Relaxed structures: CdHgZr2S6

Biaxial strain was applied to CdHgZr2S6 in the (0001) plane. Positive strain is tensile. The atoms and the rest of the lattice relaxed, so that the only stress is the imposed one.

CdHgZr2S6 (R32), -1.6% biaxial strain in the (0001) plane, relaxed in PBEsol (VASP):
{"group": "R32", "cell": {"a": 6.501, "c": 17.892}, "sites": [["Cd", "3a", 0, 0, 0], ["Hg", "3b", 0, 0, 0.5], ["S", "9d", 0, 0.377, 0], ["S", "9e", 0, 0.6222, 0.5], ["Zr", "6c", 0, 0, 0.2508]]}

CdHgZr2S6 (R32), -0.8% biaxial strain in the (0001) plane, relaxed in PBEsol (VASP):
{"group": "R32", "cell": {"a": 6.554, "c": 17.696}, "sites": [["Cd", "3a", 0, 0, 0], ["Hg", "3b", 0, 0, 0.5], ["S", "9d", 0, 0.3756, 0], ["S", "9e", 0, 0.6238, 0.5], ["Zr", "6c", 0, 0, 0.2509]]}

CdHgZr2S6 (R32), +0.8% biaxial strain in the (0001) plane, relaxed in PBEsol (VASP):
{"group": "R32", "cell": {"a": 6.66, "c": 17.316}, "sites": [["Cd", "3a", 0, 0, 0], ["Hg", "3b", 0, 0, 0.5], ["S", "9d", 0, 0.373, 0], ["S", "9e", 0, 0.6266, 0.5], ["Zr", "6c", 0, 0, 0.251]]}

CdHgZr2S6 (R32), +1.6% biaxial strain in the (0001) plane, relaxed in PBEsol (VASP):
{"group": "R32", "cell": {"a": 6.713, "c": 17.132}, "sites": [["Cd", "3a", 0, 0, 0], ["Hg", "3b", 0, 0, 0.5], ["S", "9d", 0, 0.3719, 0], ["S", "9e", 0, 0.6279, 0.5], ["Zr", "6c", 0, 0, 0.251]]}

CdHgZr2S6 (R32), +1.6% biaxial strain in the (0001) plane, other dimensions held, relaxed in PBEsol (VASP):
{"group": "R32", "cell": {"a": 6.713, "c": 17.505}, "sites": [["Cd", "3a", 0, 0, 0], ["Hg", "3b", 0, 0, 0.5], ["S", "9d", 0, 0.3731, 0], ["S", "9e", 0, 0.6267, 0.5], ["Zr", "6c", 0, 0, 0.251]]}
